Relaxed structures: ZrCo2P2

In ZrCo2P2, every P atom was replaced by As or Sb. Each began in the structure of ZrCo2P2, and the atoms and the lattice relaxed within its symmetry.

ZrCo2P2 (P-3m1), relaxed in PBEsol (VASP):
{"group": "P-3m1", "cell": {"a": 3.627, "c": 6.008}, "sites": [["Co", "2d", "1/3", "2/3", 0.363], ["P", "2d", "1/3", "2/3", 0.727], ["Zr", "1a", 0, 0, 0]]}

ZrCo2As2 (P-3m1), relaxed in PBEsol (VASP):
{"group": "P-3m1", "cell": {"a": 3.819, "c": 6.081}, "sites": [["As", "2d", "1/3", "2/3", 0.7325], ["Co", "2d", "1/3", "2/3", 0.3564], ["Zr", "1a", 0, 0, 0]]}

ZrCo2Sb2 (P-3m1), unstable to distortion according to a learned potential, relaxed in PBEsol (VASP):
{"group": "P-3m1", "cell": {"a": 4.29, "c": 5.59}, "sites": [["Co", "2d", "1/3", "2/3", 0.2204], ["Sb", "2d", "1/3", "2/3", 0.6947], ["Zr", "1a", 0, 0, 0]]}

ZrCo2As2 (P-3m1), held on the lattice of ZrCo2P2, relaxed in r2SCAN (VASP):
{"group": "P-3m1", "cell": {"a": 3.646, "c": 6.041}, "sites": [["As", "2d", "1/3", "2/3", 0.7354], ["Co", "2d", "1/3", "2/3", 0.3644], ["Zr", "1a", 0, 0, 0]]}

ZrCo2As2 (P-3m1), held on the lattice of ZrCo2P2, relaxed in PBEsol (VASP):
{"group": "P-3m1", "cell": {"a": 3.627, "c": 6.008}, "sites": [["As", "2d", "1/3", "2/3", 0.7372], ["Co", "2d", "1/3", "2/3", 0.3646], ["Zr", "1a", 0, 0, 0]]}
